Relaxed structures: SOBr2

In SOBr2, every Br atom was replaced by Cl or I. Each began in the structure of SOBr2, and the atoms and the lattice relaxed within its symmetry.

SOBr2 (P21/m), relaxed in rev-vdW-DF2 (VASP):
{"group": "P2_1/m", "cell": {"a": 4.093, "b": 11.731, "c": 4.337, "beta": 95.51}, "sites": [["Br", "4f", 0.3015, 0.5977, 0.2744], ["O", "2e", 0.1215, 0.25, 0.192], ["S", "2e", 0.0567, 0.25, 0.8564]]}

SOCl2 (P21/m), relaxed in rev-vdW-DF2 (VASP):
{"group": "P2_1/m", "cell": {"a": 4.206, "b": 10.396, "c": 4.35, "beta": 95.29}, "sites": [["Cl", "4f", 0.2843, 0.5952, 0.2617], ["O", "2e", 0.1133, 0.25, 0.1794], ["S", "2e", 0.0408, 0.25, 0.8474]]}

SOI2 (P21/m), relaxed in r2SCAN+D3(BJ) (VASP):
{"group": "P2_1/m", "cell": {"a": 4.243, "b": 13.176, "c": 4.398, "beta": 95.3}, "sites": [["I", "4f", 0.3205, 0.6015, 0.2895], ["O", "2e", 0.1052, 0.25, 0.1917], ["S", "2e", 0.0489, 0.25, 0.8609]]}

SOI2 (P21/m), held on the lattice of SOBr2, relaxed in r2SCAN+D3(BJ) (VASP):
{"group": "P2_1/m", "cell": {"a": 4.218, "b": 11.624, "c": 4.352, "beta": 95.41}, "sites": [["I", "4f", 0.2929, 0.5898, 0.282], ["O", "2e", 0.1523, 0.25, 0.2211], ["S", "2e", 0.1013, 0.25, 0.8855]]}

SOI2 (P21/m), held on the lattice of SOBr2, relaxed in rev-vdW-DF2 (VASP):
{"group": "P2_1/m", "cell": {"a": 4.093, "b": 11.731, "c": 4.337, "beta": 95.53}, "sites": [["I", "4f", 0.2855, 0.5895, 0.2859], ["O", "2e", 0.1857, 0.25, 0.2352], ["S", "2e", 0.1427, 0.25, 0.8946]]}
